Relaxed structures: ZnTe

Hydrostatic pressure was applied to ZnTe. The atoms and the lattice relaxed at each pressure.

ZnTe (F-43m), at 1 GPa, relaxed in PBE (VASP):
{"group": "F-43m", "cell": {"a": 6.136}, "sites": [["Te", "4a", 0, 0, 0], ["Zn", "4c", 0.25, 0.25, 0.25]]}

ZnTe (F-43m), at 2 GPa, relaxed in PBE (VASP):
{"group": "F-43m", "cell": {"a": 6.095}, "sites": [["Te", "4d", 0.25, 0.25, 0.75], ["Zn", "4a", 0, 0, 0]]}

ZnTe (F-43m), at 4 GPa, relaxed in PBE (VASP):
{"group": "F-43m", "cell": {"a": 6.024}, "sites": [["Te", "4b", 0, 0, 0.5], ["Zn", "4d", 0.25, 0.25, 0.75]]}
